TaNb5C3N3 (P31m)

This crystal was modelled from TaNb5N6 (P-62m; itself made from NbN by substitution) by making a 1 + 1 superlattice of N and C (0001) planes.

How was it computed?
r2SCAN: meta-GGA DFT (VASP), gave the structure
PBEsol: plane-wave DFT (VASP), relaxed for itself
SevenNet-0: machine-learned potential, relaxed for itself

Computing times, on virtual CPUs of a shared server
Method | k-points | One run
r2SCAN (VASP) | 7×7×6 | not given
r2SCAN (GPAW) | 7×7×6 | 7.3 min on 8 CPUs
PBEsol (VASP) | 7×7×6 | not given
rSCAN (VASP) | 7×7×6 | not given
SevenNet-0 | n/a | under 1 s on 1 CPU
One run is the wall time to compute the 12-atom cell from scratch, at fixed geometry with those k-points, plus any analysis of its bands, orbitals and charges, which differs between methods.

The density of states is a broadened average over interpolated bands, and can be 20% or more from the value at the Fermi level itself. The formation energy's elemental references include diamond-cubic C.

Where are the atoms?
The crystal is trigonal, P31m (No. 157), with a = 5.246 Å, c = 5.488 Å. Its sites are C 3c (0, 0.6678, 0.750); N 3c (0, 0.6701, 0.251); Nb 3c (0, 0.3352, 0.994), 2b (1/3, 2/3, 0.506); Ta 1a (0, 0, 0.507).

What does the calculation predict?
Formation energy (eV/atom): r2SCAN gives −0.997, PBEsol gives −0.981, SevenNet-0 gives −0.766
Volume per atom (Å³): r2SCAN gives 10.90, PBEsol gives 10.68, SevenNet-0 gives 11.23
Bulk modulus (GPa): SevenNet-0 gives 287
Density of states within 0.4 eV of E_F (states/eV per atom): r2SCAN gives 0.39, PBEsol gives 0.40

It has no band gap in r2SCAN, and the states at the Fermi level are mainly Nb d.

What is known of its stability?
At 0 K, SevenNet-0 finds no imaginary vibration at the zone centre.